Relaxed structures: W2Mo2S7Se

One point defect at a time was put into W2Mo2S7Se: W-on-Mo antisite (next to 5 S and 1 Se); S-on-Mo antisite (next to 6 S). The perfect cell has 24 atoms. Its lattice was held, and the atoms relaxed.

A neutral W-on-Mo antisite (next to 5 S and 1 Se) in W2Mo2S7Se (Pm), 24-atom cell, relaxed in PBE+D3(BJ) (GPAW):
24
Lattice="-5.4823 -3.1676 0.002 5.4823 -3.1676 -0.002 -0.0048 3.1676 12.1962" pbc="T T T"
S -1.825 -3.168 1.425
S 3.658 -3.168 1.423
S 0.911 -4.751 1.45
S 0.912 -1.584 1.451
Mo -0.927 -4.751 3.003
W -3.638 -3.163 2.999
W 1.844 -3.173 2.997
W -0.932 -1.584 3.001
S -1.827 -3.167 4.57
S -1.827 -0.001 4.57
Se -4.572 -1.584 4.734
Se 0.915 -1.584 4.73
S 1.826 -3.168 7.602
S -0.924 -1.584 7.601
S 4.558 -1.584 7.599
S 1.826 0 7.602
Mo 0.913 -1.584 9.164
W -1.837 0 9.169
W 3.645 0 9.167
Mo 0.913 1.584 9.165
S -0.917 -1.584 10.733
S -3.66 0 10.733
S 1.822 0 10.731
S -0.917 1.584 10.733

A neutral S-on-Mo antisite (next to 6 S) in W2Mo2S7Se (Pm), 24-atom cell, relaxed in PBE+D3(BJ) (GPAW):
24
Lattice="-5.4823 -3.1676 0.002 5.4823 -3.1676 -0.002 -0.0048 3.1676 12.1962" pbc="T T T"
S 0.887 -4.751 1.447
S -1.852 -3.164 1.421
S 3.63 -3.171 1.42
S 0.884 -1.584 1.453
Mo -0.96 -4.751 2.995
W -3.66 -3.167 2.995
W 1.822 -3.168 2.993
Mo -0.959 -1.584 3.001
S -1.854 -3.169 4.565
S -1.854 0.001 4.565
Se -4.602 -1.584 4.724
Se 0.888 -1.584 4.728
S 1.783 -3.122 7.608
S -0.954 -1.584 7.609
S 4.501 -1.584 7.595
S 1.783 -0.045 7.608
S -3.877 -1.584 9.197
Mo 0.87 -1.584 9.171
W 3.628 -0.056 9.165
W -1.855 0.056 9.167
S -0.951 -1.584 10.728
S 1.795 -0.052 10.749
S -0.942 1.584 10.702
S -3.687 0.052 10.751
